Computed properties of ZrTi2Mo (P4/mmm)

The starting structure is a calculated one from the Alexandria database (agm001116563).

Method
We optimised the atoms and lattice with plane-wave r2SCAN in our DFT code, keeping the symmetry. For comparison we relaxed it with the hybrid HSE06 (our DFT code).

Computing times, on virtual CPUs of a shared AMD EPYC server
Method | k-points | One run
r2SCAN (our DFT code) | 12×12×6 | 40 s on 1 CPU
LAK (VASP) | 12×12×6 | not given
HSE06 (our DFT code) | 10×10×5 | 48 s on 4 CPUs
PBEsol+DMFT (w2dynamics) | 14×14×8 | not given
One run is the wall time to compute the 4-atom cell from scratch, at fixed geometry with those k-points, plus any analysis of its bands, orbitals and charges, which differs between methods. DMFT's k-points and times are for primitive cells, which can have fewer atoms, and one run covers its bands and all the iterations of its loop.

The plasma energy is the unscreened one, from the bands' slopes on the Fermi surface, which was sampled on a fine grid of its own, and not on the k-mesh. It is not the plasmon's energy, which is shifted by transitions between bands. Among metals that have been measured, Drude fits to optical data mostly come within 10% of such values for simple and noble metals. They are up to about 40% lower for transition metals and their compounds, and lower still for strongly correlated ones. The mean over directions is a root mean square. The product ρλ of resistivity and mean free path follows from the Fermi surface alone, which was sampled on a fine grid of its own, and not on the k-mesh. It assumes one mean free path λ for all electrons, and gives neither ρ nor λ by itself. The smaller it is, the less resistivity a thin film's or wire's surfaces add. As a guide to real films it is rough: among metals that have been measured, fits to resistivity against thickness match it for some, and are larger for most, at times tenfold. The mean over directions is a harmonic one, and can be far from the value in any one direction: here the values in the basal plane and along c differ by a factor of up to 2.1. HSE06 tends to make a metal's bands too wide and its moments too large, so a GGA is often nearer to measurement.

Properties
Property | Method and value
Formation energy (eV/atom) | r2SCAN gives −0.017, HSE06 gives 0.027
Volume per atom (Å³) | r2SCAN gives 18.07, HSE06 gives 18.04
Drude plasma energy (mean over directions), in eV | r2SCAN gives 4.79
Resistivity times mean free path, ρλ (mean over directions), in 10⁻¹⁶ Ω m² | r2SCAN gives 7.25

It has no band gap in r2SCAN, and the states at the Fermi level are mainly Ti d and Zr d. It has none in HSE06 either. Dynamical mean-field theory (PBEsol+DMFT in w2dynamics; U = 3.2 eV and J = 0.53 eV on Mo d; U = 3.7 eV and J = 0.57 eV on Ti d) describes the paramagnet at 600 K. Such results depend on U and J. The paramagnet is a Fermi liquid. It has a mass enhancement of 1.1 and no large unscreened d moment.

Stability
At 0 K, PBEsol in our DFT code finds it unstable against strain.

Structure
The crystal is tetragonal (P4/mmm). Its primitive cell in POSCAR format:
ZrTi2Mo
1.0
3.2275 0 0
0 3.2275 0
0 0 6.9399
Ti Zr Mo
2 1 1
Direct
0.5 0.5 0.293
0.5 0.5 0.707
0 0 0
0 0 0.5